Relaxed structures: CuNbO3

Biaxial strain was applied to CuNbO3 in the (100) plane. Positive strain is tensile. The atoms and the rest of the lattice relaxed, so that the only stress is the imposed one.

CuNbO3 (C2/m), relaxed in r2SCAN+D3(BJ)-ATM:
{"group": "C2/m", "cell": {"a": 9.477, "b": 8.492, "c": 6.686, "beta": 91.56}, "sites": [["Cu", "4g", 0, 0.1546, 0], ["Cu", "4i", 0.2215, 0, 0.2088], ["Nb", "4h", 0, 0.2016, 0.5], ["Nb", "4i", 0.2451, 0.5, 0.2618], ["O", "4i", 0.1284, 0, 0.4441], ["O", "4i", 0.1738, 0.5, 0.0106], ["O", "8j", 0.0993, 0.165, 0.7646], ["O", "8j", 0.1297, 0.3386, 0.3884]]}

CuNbO3 (C2/m), -3% biaxial strain in the (100) plane, relaxed in r2SCAN:
{"group": "C2/m", "cell": {"a": 9.656, "b": 8.293, "c": 6.545, "beta": 92.88}, "sites": [["Cu", "4g", 0, 0.1582, 0], ["Cu", "4i", 0.22, 0, 0.21], ["Nb", "4h", 0, 0.2048, 0.5], ["Nb", "4i", 0.2451, 0.5, 0.2542], ["O", "4i", 0.1243, 0, 0.4428], ["O", "4i", 0.167, 0.5, 0.9999], ["O", "8j", 0.104, 0.1696, 0.7696], ["O", "8j", 0.13, 0.3391, 0.3858]]}

CuNbO3 (C2/m), -3% biaxial strain in the (100) plane, relaxed in PBEsol:
{"group": "C2/m", "cell": {"a": 9.627, "b": 8.309, "c": 6.552, "beta": 91.86}, "sites": [["Cu", "4g", 0, 0.155, 0], ["Cu", "4i", 0.2152, 0, 0.2042], ["Nb", "4h", 0, 0.2045, 0.5], ["Nb", "4i", 0.2475, 0.5, 0.2556], ["O", "4i", 0.1248, 0, 0.4425], ["O", "4i", 0.1686, 0.5, 0.0031], ["O", "8j", 0.1018, 0.1697, 0.7678], ["O", "8j", 0.1314, 0.3395, 0.3872]]}

CuNbO3 (C2/m), -3% biaxial strain in the (100) plane, relaxed in HSE06:
{"group": "C2/m", "cell": {"a": 9.695, "b": 8.292, "c": 6.665, "beta": 90.93}, "sites": [["Cu", "4g", 0, 0.1688, 0], ["Cu", "4i", 0.2235, 0, 0.211], ["Nb", "4h", 0, 0.2043, 0.5], ["Nb", "4i", 0.2489, 0, 0.7324], ["O", "4i", 0.1252, 0, 0.4436], ["O", "4i", 0.182, 0.5, 0.02], ["O", "8j", 0.0985, 0.1684, 0.7613], ["O", "8j", 0.1311, 0.3388, 0.3906]]}

CuNbO3 (C2/m), -1.5% biaxial strain in the (100) plane, relaxed in r2SCAN:
{"group": "C2/m", "cell": {"a": 9.596, "b": 8.421, "c": 6.644, "beta": 91.76}, "sites": [["Cu", "4g", 0, 0.1558, 0], ["Cu", "4i", 0.2193, 0, 0.2082], ["Nb", "4h", 0, 0.2031, 0.5], ["Nb", "4i", 0.2464, 0.5, 0.2621], ["O", "4i", 0.1265, 0, 0.4433], ["O", "4i", 0.1749, 0.5, 0.0097], ["O", "8j", 0.1, 0.1665, 0.7653], ["O", "8j", 0.1304, 0.3387, 0.3886]]}

CuNbO3 (C2/m), -1.5% biaxial strain in the (100) plane, relaxed in PBEsol:
{"group": "C2/m", "cell": {"a": 9.591, "b": 8.437, "c": 6.653, "beta": 90.81}, "sites": [["Cu", "4g", 0, 0.1524, 0], ["Cu", "4i", 0.2142, 0, 0.204], ["Nb", "4h", 0, 0.2029, 0.5], ["Nb", "4i", 0.249, 0.5, 0.2659], ["O", "4i", 0.1266, 0, 0.4435], ["O", "4i", 0.1798, 0.5, 0.0135], ["O", "8j", 0.0973, 0.1665, 0.7636], ["O", "8j", 0.1319, 0.3389, 0.3905]]}

CuNbO3 (C2/m), -1.5% biaxial strain in the (100) plane, relaxed in HSE06:
{"group": "C2/m", "cell": {"a": 9.627, "b": 8.421, "c": 6.768, "beta": 90.41}, "sites": [["Cu", "4g", 0, 0.1667, 0], ["Cu", "4i", 0.2226, 0, 0.7926], ["Nb", "4h", 0, 0.2027, 0.5], ["Nb", "4i", 0.2473, 0, 0.274], ["O", "4i", 0.1277, 0, 0.5562], ["O", "4i", 0.1896, 0.5, 0.9713], ["O", "8j", 0.0943, 0.1656, 0.2429], ["O", "8j", 0.1317, 0.3384, 0.6073]]}

CuNbO3 (C2/m), +1.5% biaxial strain in the (100) plane, relaxed in r2SCAN:
{"group": "C2/m", "cell": {"a": 9.487, "b": 8.678, "c": 6.846, "beta": 90.92}, "sites": [["Cu", "4g", 0, 0.1518, 0], ["Cu", "4i", 0.2176, 0, 0.7976], ["Nb", "4h", 0, 0.1998, 0.5], ["Nb", "4i", 0.2497, 0.5, 0.7225], ["O", "4i", 0.131, 0, 0.5569], ["O", "4i", 0.1922, 0.5, 0.9709], ["O", "8j", 0.0911, 0.1607, 0.2432], ["O", "8j", 0.1318, 0.3375, 0.6064]]}

CuNbO3 (C2/m), +1.5% biaxial strain in the (100) plane, relaxed in PBEsol:
{"group": "C2/m", "cell": {"a": 9.499, "b": 8.694, "c": 6.857, "beta": 91.96}, "sites": [["Cu", "4g", 0, 0.1481, 0], ["Cu", "4i", 0.2115, 0, 0.8015], ["Nb", "4h", 0, 0.1998, 0.5], ["Nb", "4i", 0.2474, 0, 0.2826], ["O", "4i", 0.131, 0, 0.557], ["O", "4i", 0.1996, 0.5, 0.9666], ["O", "8j", 0.0878, 0.1604, 0.245], ["O", "8j", 0.1335, 0.3375, 0.6044]]}

CuNbO3 (C2/m), +1.5% biaxial strain in the (100) plane, relaxed in HSE06:
{"group": "C2/m", "cell": {"a": 9.493, "b": 8.677, "c": 6.981, "beta": 93.45}, "sites": [["Cu", "4g", 0, 0.1634, 0], ["Cu", "4i", 0.2212, 0, 0.7998], ["Nb", "4h", 0, 0.1995, 0.5], ["Nb", "4i", 0.2436, 0, 0.2861], ["O", "4i", 0.1329, 0, 0.5567], ["O", "4i", 0.206, 0.5, 0.9547], ["O", "8j", 0.0849, 0.1601, 0.2509], ["O", "8j", 0.1334, 0.3372, 0.6033]]}

CuNbO3 (C2/m), +3% biaxial strain in the (100) plane, relaxed in r2SCAN:
{"group": "C2/m", "cell": {"a": 9.422, "b": 8.806, "c": 6.948, "beta": 92.44}, "sites": [["Cu", "4g", 0, 0.1501, 0], ["Cu", "4i", 0.2169, 0, 0.8013], ["Nb", "4h", 0, 0.1983, 0.5], ["Nb", "4i", 0.2486, 0, 0.2838], ["O", "4i", 0.1336, 0, 0.5577], ["O", "4i", 0.1998, 0.5, 0.9621], ["O", "8j", 0.0865, 0.158, 0.2472], ["O", "8j", 0.1328, 0.3367, 0.6044]]}

CuNbO3 (C2/m), +3% biaxial strain in the (100) plane, relaxed in PBEsol:
{"group": "C2/m", "cell": {"a": 9.431, "b": 8.823, "c": 6.961, "beta": 93.53}, "sites": [["Cu", "4g", 0, 0.1463, 0], ["Cu", "4i", 0.2107, 0, 0.8053], ["Nb", "4h", 0, 0.1981, 0.5], ["Nb", "4i", 0.2456, 0, 0.2885], ["O", "4i", 0.1337, 0, 0.5581], ["O", "4i", 0.2069, 0.5, 0.958], ["O", "8j", 0.0831, 0.1577, 0.2488], ["O", "8j", 0.1344, 0.3368, 0.6025]]}

CuNbO3 (C2/m), +3% biaxial strain in the (100) plane, relaxed in r2SCAN+D3(BJ)-ATM:
{"group": "C2/m", "cell": {"a": 9.363, "b": 8.745, "c": 6.883, "beta": 91.15}, "sites": [["Cu", "4g", 0, 0.1508, 0], ["Cu", "4i", 0.2201, 0, 0.7972], ["Nb", "4h", 0, 0.1983, 0.5], ["Nb", "4i", 0.2483, 0.5, 0.7234], ["O", "4i", 0.1331, 0, 0.5565], ["O", "4i", 0.1903, 0.5, 0.9704], ["O", "8j", 0.0903, 0.1592, 0.2438], ["O", "8j", 0.1314, 0.3371, 0.6069]]}

CuNbO3 (C2/m), +3% biaxial strain in the (100) plane, relaxed in HSE06:
{"group": "C2/m", "cell": {"a": 9.416, "b": 8.805, "c": 7.089, "beta": 95.06}, "sites": [["Cu", "4g", 0, 0.1622, 0], ["Cu", "4i", 0.2205, 0, 0.8041], ["Nb", "4h", 0, 0.198, 0.5], ["Nb", "4i", 0.2416, 0, 0.2911], ["O", "4i", 0.1357, 0, 0.5576], ["O", "4i", 0.2134, 0.5, 0.9473], ["O", "8j", 0.0801, 0.1575, 0.2544], ["O", "8j", 0.1346, 0.3365, 0.6017]]}

CuNbO3 (C2/m), +3% biaxial strain in the (100) plane, other dimensions held, relaxed in r2SCAN:
{"group": "C2/m", "cell": {"a": 9.544, "b": 8.806, "c": 6.948, "beta": 90.47}, "sites": [["Cu", "4g", 0, 0.1479, 0], ["Cu", "4i", 0.2106, 0, 0.2006], ["Nb", "4h", 0, 0.2017, 0.5], ["Nb", "4i", 0.2494, 0.5, 0.2843], ["O", "4i", 0.1311, 0, 0.4436], ["O", "4i", 0.2054, 0.5, 0.032], ["O", "8j", 0.0896, 0.1573, 0.7547], ["O", "8j", 0.13, 0.3377, 0.3936]]}

CuNbO3 (C2/m), +3% biaxial strain in the (100) plane, other dimensions held, relaxed in PBEsol:
{"group": "C2/m", "cell": {"a": 9.557, "b": 8.823, "c": 6.958, "beta": 90.5}, "sites": [["Cu", "4g", 0, 0.145, 0], ["Cu", "4i", 0.2048, 0, 0.8031], ["Nb", "4h", 0, 0.2016, 0.5], ["Nb", "4i", 0.2479, 0, 0.2891], ["O", "4i", 0.131, 0, 0.5569], ["O", "4i", 0.2126, 0.5, 0.9639], ["O", "8j", 0.0864, 0.1568, 0.2467], ["O", "8j", 0.1316, 0.3378, 0.6045]]}

CuNbO3 (C2/m), +3% biaxial strain in the (100) plane, other dimensions held, relaxed in HSE06:
{"group": "C2/m", "cell": {"a": 9.561, "b": 8.805, "c": 7.081, "beta": 91.89}, "sites": [["Cu", "4g", 0, 0.1579, 0], ["Cu", "4i", 0.2134, 0, 0.8024], ["Nb", "4h", 0, 0.2016, 0.5], ["Nb", "4i", 0.2442, 0, 0.2918], ["O", "4i", 0.1325, 0, 0.5568], ["O", "4i", 0.2166, 0.5, 0.9525], ["O", "8j", 0.0849, 0.1572, 0.2532], ["O", "8j", 0.1314, 0.3377, 0.6032]]}
